Computed properties of ScZr3Cu4 (P4/mmm)

The starting structure is a calculated one from the Alexandria database (agm005987727).

How was it computed?
The geometry is from r2SCAN (our DFT code, 500 eV cutoff) under symmetry constraints. Single-point runs followed with the hybrid HSE06 (our DFT code). Values from PBEsol (our DFT code) and the machine-learned potential SevenNet-0 follow a separate relaxation.

Computing times, on virtual CPUs of a shared AMD EPYC server
Method | k-points | One run
r2SCAN (our DFT code) | 12×12×3 | 60 s on 1 CPU
r2SCAN (GPAW) | 12×12×3 | not given
PBEsol (our DFT code) | 12×12×3 | 43 s on 1 CPU
r2SCAN-L (VASP) | 12×12×3 | not given
r2SCAN+SOC (our DFT code) | 12×12×3 | 77 s on 2 CPUs
HSE06 (our DFT code) | 11×11×3 | 40 s on 8 CPUs
SevenNet-0 | n/a | under 1 s on 1 CPU
One run is the wall time to compute the 8-atom cell from scratch, at fixed geometry with those k-points, plus any analysis of its bands, orbitals and charges, which differs between methods.

HSE06 tends to make a metal's bands too wide and its moments too large, so a GGA is often nearer to measurement. The density of states is a broadened average over interpolated bands, and can be 20% or more from the value at the Fermi level itself.

Where are the atoms?
data_ScZr3Cu4
_symmetry_space_group_name_H-M 'P4/mmm'
_symmetry_Int_Tables_number 123
_cell_length_a 3.235
_cell_length_b 3.235
_cell_length_c 13.123
_cell_angle_alpha 90
_cell_angle_beta 90
_cell_angle_gamma 90
loop_
_atom_site_label
_atom_site_fract_x
_atom_site_fract_y
_atom_site_fract_z
Sc1 0 0 0
Cu1 0.5 0.5 0.124
Cu2 0.5 0.5 0.3761
Zr1 0 0 0.5
Zr2 0 0 0.2495

What does the calculation predict?
Formation energy (eV/atom): r2SCAN gives −0.144, PBEsol gives −0.151, SevenNet-0 gives −0.153
Volume per atom (Å³): r2SCAN gives 17.17, PBEsol gives 16.71, SevenNet-0 gives 17.47
Bulk modulus (GPa): PBEsol gives 120, SevenNet-0 gives 111
Density of states at E_F (states/eV per atom): r2SCAN gives 1.13, HSE06 gives 0.87, PBEsol gives 1.16
Shear modulus (GPa): PBEsol gives 32, SevenNet-0 gives 17
Debye temperature from elasticity (K): PBEsol gives 277, SevenNet-0 gives 209
Highest phonon at Γ (cm⁻¹): PBEsol gives 222, SevenNet-0 gives 166

It has no band gap in r2SCAN. It has none in HSE06 either.

What is known of its stability?
At 0 K, PBEsol finds no imaginary vibration at the zone centre.